Computed properties of HfWIr2O8 (Pmmm)

HfWIr2O8 was modelled from HfWTi2O8 (Pmmm; itself made from TiO2 by substitution) by replacing Ti by V, then replacing V by Ir.

We optimised the atoms and lattice with plane-wave PBEsol in VASP, keeping the symmetry. For comparison we relaxed it with the machine-learned potential MACE-MPA-0.

Computing times, on virtual CPUs of a shared server
Method | k-points | One run
PBEsol (VASP) | 10×5×5 | 3.2 min on 2 CPUs
r2SCAN+rVV10 (VASP) | 10×5×5 | 3.4 min on 6 CPUs
MACE-MPA-0 | n/a | under 1 s on 1 CPU
One run is the wall time to compute the 12-atom cell from scratch, at fixed geometry with those k-points, plus any analysis of its bands, orbitals and charges, which differs between methods.

The density of states is a broadened average over interpolated bands, and can be 20% or more from the value at the Fermi level itself.

Property | PBEsol | MACE-MPA-0
Formation energy (eV/atom) | −1.781 | n/a
Volume per atom (Å³) | 11.27 | 11.83
Bulk modulus (GPa) | n/a | 218
Density of states within 0.4 eV of E_F (states/eV per atom) | 0.40 | n/a

It has no band gap in PBEsol, and the states at the Fermi level are mainly Ir d, W d and O p.

At 0 K, MACE-MPA-0 finds it unstable, with imaginary vibration in a supercell of 24 atoms (down to 44i cm⁻¹).

Orthorhombic, Pmmm (No. 47), with a = 3.134 Å, b = 6.534 Å, c = 6.606 Å
O 2o (1/2, 0.303, 0), 2r (0, 1/2, 0.311), 2p (1/2, 0.203, 1/2), 2q (0, 0, 0.193)
Ir 1b (1/2, 0, 0), 1c (0, 0, 1/2)
Hf 1e (0, 1/2, 0)
W 1h (1/2, 1/2, 1/2)